Crystal record: MgMnZn8O10 (P3m1)

The starting structure is that of MgZn4O5 (P3m1), with the Mg on one of its sites replaced by Mn.

VASP relaxed the atoms and the lattice in PBE+U, with PBE PAW potentials (O, Mg, Mn_pv, Zn), a 520 eV cutoff, Gaussian smearing of 0.05 eV, U = 3.9 eV on Mn d and 8×8×1 k-points along the computed cell's own vectors. r2SCAN was run once at that geometry, with no U, from the same starting spins. The spins are collinear and spin–orbit coupling is left out, so no moment has an orbital part. An atom's moment is the part within a sphere round it, so the atoms' moments needn't add up to the cell's. In a test, such moments on V to Ni lay typically 0.2 to 0.4 μB from measured ordered moments.

Computing times, on virtual CPUs of a shared Intel Xeon server
Method | k-points | Work | Runs | Total CPU time
PBE+U (VASP) | 8×8×1 | 1 cell of 20 atoms, relaxed | 3 | 70 min
r2SCAN (VASP) | 8×8×1 | 1 cell of 20 atoms, fixed geometry | 1 | 40 min
A total includes any relaxation, mostly from another method's geometry, and further runs for band edges, spin states, other properties or references, whose cells and meshes can differ.

In a metal, r2SCAN tends to overstate moments. The PBE+U formation energy is against the pure elements, each relaxed by the same method but with no U on Mn. It includes the fitted corrections of Wang et al. (2021) that the Materials Project uses: −0.687 eV for each O and −1.668 eV for each Mn. In a test on known compounds, such values lay typically 0.05 eV per atom from measured enthalpies, and over 0.18 in one case of ten. It doesn't show whether the crystal is stable against other compounds.

The crystal is trigonal (P3m1). Its 20-atom cell in JSON:
{"lattice_angstrom": [[3.3062, 0.0, 0.0], [-1.6531, 2.8633, 0.0], [0.0, 0.0, 26.5648]], "species": ["O", "O", "O", "O", "O", "O", "O", "O", "O", "O", "Mg", "Mn", "Zn", "Zn", "Zn", "Zn", "Zn", "Zn", "Zn", "Zn"], "fractional": [[0.0, 0.0, 0.8993], [0.0, 0.0, 0.7003], [0.0, 0.0, 0.5015], [0.0, 0.0, 0.3032], [0.0, 0.0, 0.0962], [0.3333, 0.6667, 0.7998], [0.3333, 0.6667, 0.6009], [0.3333, 0.6667, 0.4022], [0.3333, 0.6667, 0.1959], [0.3333, 0.6667, 0.9995], [0.3333, 0.6667, 0.0745], [0.3333, 0.6667, 0.2752], [0.0, 0.0, 0.9749], [0.0, 0.0, 0.7761], [0.0, 0.0, 0.5774], [0.0, 0.0, 0.3789], [0.0, 0.0, 0.1715], [0.3333, 0.6667, 0.8755], [0.3333, 0.6667, 0.6768], [0.3333, 0.6667, 0.4782]]}

Spin moments in μB, in the same order of atoms:
PBE+U: 0.00 0.00 0.00 0.07 0.00 0.00 0.00 0.00 0.02 0.00 0.00 4.56 0.00 0.00 0.00 0.01 0.01 0.00 0.00 0.00
r2SCAN: 0.00 0.00 0.00 0.13 0.00 0.00 0.00 0.00 0.04 0.00 0.00 4.45 0.00 0.00 0.00 0.01 0.01 0.00 0.00 0.00

Net spin moment of the 20-atom cell: PBE+U gives 4.98 μB, r2SCAN gives 4.98 μB
Formation energy: PBE+U gives −1.917 eV/atom
Volume: PBE+U gives 12.57 Å³ per atom

In PBE+U the state given has parallel spins, and no gap or one of under 0.1 eV. Its spins started with sizes of 5 μB on Mn. The crystal was relaxed from a start with parallel spins. No other order was tried, so the true one is left open. The relaxation kept the symmetry of the atoms and their starting spins. Any distortions of under 0.02 Å were then averaged out.